Computed properties of CsSbN2 (Fd-3m)

This crystal was modelled from CsNbN2 (Fd-3m) by replacing Nb by Sb.

Method
We optimised the atoms and lattice with plane-wave HSE06 in VASP, keeping the symmetry. For comparison we relaxed it with r2SCAN (VASP) and the machine-learned potential PET-OMat-S.

Computing times, on virtual CPUs of a shared Intel Xeon server
Method | k-points | One run
HSE06 (VASP) | 3×3×3 | 7 min on 2 CPUs
r2SCAN (VASP) | 6×6×6 | 3 min on 1 CPU
TASK (VASP) | 6×6×6 | 87 s on 1 CPU
mBJ (VASP) | 6×6×6 | 1.7 min on 1 CPU
r2SCAN0 (VASP) | 3×3×3 | 3.8 min on 2 CPUs
PET-OMat-S | n/a | under 1 s on 1 CPU
One run is the wall time to compute the 8-atom cell from scratch, at fixed geometry with those k-points, plus any analysis of its bands, orbitals and charges, which differs between methods. Semilocal runs correct the energies, forces and stresses of HSE06 (VASP) for a coarse k-mesh, and a single run's time leaves them out.

A machine-learned potential finds that this structure, once disturbed, distorts and gains at least 127 meV per atom. Spin-orbit coupling is left out of the properties listed below, though the crystal holds Sb. Optical values are for the mean permittivity over polarisations, from direct transitions, broadened by 0.1 eV or more, and lack excitons, local fields and phonons. They have a k-mesh of their own (10×10×10), which can leave them a few per cent off. For HSE06 they come from its own bands, often on a coarser mesh. The onset of absorption is not the band gap. In tests on known crystals, it was typically 23% too low in PBEsol and 8% too low in r2SCAN, but 9% too high with the hybrid HSE06. The HSE06 k-mesh is coarse, which can put its gap about 0.05 eV off.

Properties
Method | Band gap (eV) | Formation energy (eV/atom) | Volume per atom (Å³) | Onset of strong absorption (10 per μm), in eV
HSE06 | 1.37 | 0.426 | 21.80 | 3.21
r2SCAN | 0.43 | 0.270 | 22.01 | 2.33
PET-OMat-S | n/a | 0.402 | 23.24 | n/a

In HSE06 the conduction edge is mainly Sb s and N s. In VASP, PBEsol gives a band gap of 0.00 eV (while in GPAW it gives 0.16 eV) and a volume per atom of 22.19 Å³ (while in GPAW it gives 21.67 Å³). r2SCAN0 typically makes a semiconductor's gap 0.7 eV too wide. The hybrid r2SCAN0 in the program VASP disagrees on the band gap, giving 2.38 eV.

Stability
At 0 K, PBEsol in the program VASP finds it unstable, with imaginary vibration at the zone centre (down to 240i cm⁻¹). In HSE06 it is unstable against its elements.

Structure
The crystal is cubic (Fd-3m). Its primitive cell in fractional coordinates:
a, b, c = 6.271, 6.271, 6.271 Å; α, β, γ = 60°, 60°, 60°
N 0.125 0.125 0.125
N 0.625 0.125 0.125
N 0.125 0.125 0.625
N 0.125 0.625 0.125
Sb 0 0 0
Sb 0.25 0.25 0.25
Cs 0.75 0.75 0.75
Cs 0.5 0.5 0.5